Relaxed structures: CuZr2

In CuZr2, one Cu atom in 9 was replaced by Zn or Au. All runs used one cell of 27 atoms, in which the atoms and the lattice relaxed.

CuZr2 (I4/mmm), relaxed in PBEsol (VASP):
{"group": "I4/mmm", "cell": {"a": 3.191, "c": 11.035}, "sites": [["Cu", "2a", 0, 0, 0], ["Zr", "4e", 0, 0, 0.3465]]}

Zn substituting for Cu in CuZr2 (I4/mmm), 1 in 9, relaxed in PBEsol (VASP):
{"group": "I4/mmm", "cell": {"a": 9.596, "c": 11.044}, "sites": [["Cu", "8h", 0.1625, 0.1625, 0.5], ["Cu", "8i", 0, 0.332, 0], ["Zn", "2a", 0, 0, 0], ["Zr", "4e", 0, 0, 0.3425], ["Zr", "16m", 0.1688, 0.1688, 0.153], ["Zr", "16n", 0, 0.3334, 0.3465]]}

Au substituting for Cu in CuZr2 (I4/mmm), 1 in 9, relaxed in PBEsol (VASP):
{"group": "I4/mmm", "cell": {"a": 9.596, "c": 11.119}, "sites": [["Au", "2a", 0, 0, 0], ["Cu", "8h", 0.1664, 0.1664, 0.5], ["Cu", "8i", 0, 0.3326, 0], ["Zr", "4e", 0, 0, 0.347], ["Zr", "16m", 0.1689, 0.1689, 0.156], ["Zr", "16n", 0, 0.3339, 0.3469]]}
